Relaxed structures: Mg4ZnO5

In Mg4ZnO5, one O atom in 15 (next to 4 Mg and 2 Zn) was replaced by H, F or Cl. All runs used one cell of 30 atoms, in which the atoms and the lattice relaxed.

H substituting for O (next to 4 Mg and 2 Zn) in Mg4ZnO5 (C2/m), 1 in 15, relaxed in PBE (Quantum ESPRESSO):
30
Lattice="5.0587 -4.5283 -0.0226 5.0587 4.5283 -0.0226 -3.7081 0 6.5079" pbc="T T T"
Zn 5.008 -2.968 0.017
Zn 5.008 -0.051 0.017
Zn 5.052 3.019 -0.023
O 8.651 -0.019 0.631
O 3.508 -1.509 0.708
O 3.592 1.529 0.654
Mg 7.338 -1.509 1.349
Mg 2.23 0.015 1.284
Mg 7.288 1.494 1.262
O 0.87 -1.509 1.96
O 5.967 -0.002 1.97
O 0.909 1.511 1.992
Mg 4.558 -1.509 2.568
Mg -0.498 -0.001 2.578
Mg 4.561 1.511 2.556
O 3.203 -3.019 3.246
O 3.203 0 3.246
O 3.206 3.019 3.252
Mg 1.816 -1.509 3.842
Mg 6.906 0.01 3.905
Mg 1.847 1.499 3.927
O 5.533 -1.509 4.5
O 0.451 -0.017 4.506
O 5.51 1.526 4.483
Mg 4.203 0.036 5.146
Mg -0.924 -1.509 5.213
Mg -0.856 1.474 5.169
H 3.075 -1.509 5.584
O -2.285 0.041 5.832
O 2.773 1.469 5.809

F substituting for O (next to 4 Mg and 2 Zn) in Mg4ZnO5 (C2/m), 1 in 15, relaxed in PBE (Quantum ESPRESSO):
30
Lattice="5.0708 -4.563 -0.0217 5.0708 4.563 -0.0217 -3.7159 0 6.5092" pbc="T T T"
Zn 4.969 -3.096 0.048
Zn 4.969 0.054 0.048
O 8.667 -0.024 0.639
O 3.582 -1.521 0.683
O 3.596 1.545 0.66
Mg 2.243 0.01 1.285
Mg 7.314 1.511 1.263
Mg 7.359 -1.521 1.352
O 0.886 -1.521 1.958
O 5.985 -0.005 1.956
O 0.914 1.526 1.978
Mg 4.579 -1.521 2.564
Mg -0.496 -0.005 2.584
Mg 4.574 1.526 2.562
O 3.213 -3.039 3.242
O 3.213 -0.003 3.242
O 3.219 3.042 3.248
Mg 1.813 -1.521 3.833
Mg 6.926 0.008 3.901
Mg 1.855 1.513 3.923
O 5.529 -1.521 4.498
O 0.461 -0.019 4.507
O 5.532 1.54 4.486
Mg 4.214 0.059 5.136
Mg -0.915 -1.521 5.21
Mg -0.857 1.462 5.158
F 3.012 -1.521 5.665
O -2.274 0.025 5.827
O 2.797 1.496 5.805
Zn 1.364 3.042 6.471

Cl substituting for O (next to 4 Mg and 2 Zn) in Mg4ZnO5 (C2/m), 1 in 15, relaxed in PBE (Quantum ESPRESSO):
30
Lattice="5.1215 -4.6116 -0.0016 5.1215 4.6116 -0.0016 -3.7267 0 6.6322" pbc="T T T"
Zn 4.983 -3.264 0.154
Zn 4.983 0.189 0.154
O 3.682 -1.537 0.687
O 8.729 -0.029 0.736
O 3.608 1.566 0.738
Mg 2.278 0.012 1.289
Mg 7.399 1.525 1.287
Mg 7.487 -1.537 1.561
O 0.912 -1.537 1.955
O 6.053 0.001 2.04
O 0.932 1.536 2.041
Mg 4.637 -1.537 2.63
Mg -0.484 0.003 2.642
Mg 4.638 1.534 2.641
O 3.262 -3.068 3.301
O 3.262 -0.006 3.301
O 3.28 3.074 3.361
Mg 1.795 -1.537 3.763
Mg 7.03 0.031 4.023
Mg 1.908 1.507 4.025
O 0.486 -0.027 4.545
O 5.608 1.564 4.543
O 5.583 -1.537 4.603
Mg 4.347 0.128 5.199
Mg -0.775 1.41 5.201
Mg -0.869 -1.537 5.316
O -2.226 0.017 5.918
O 2.895 1.52 5.916
Cl 2.767 -1.537 5.966
Zn 1.416 3.074 6.584
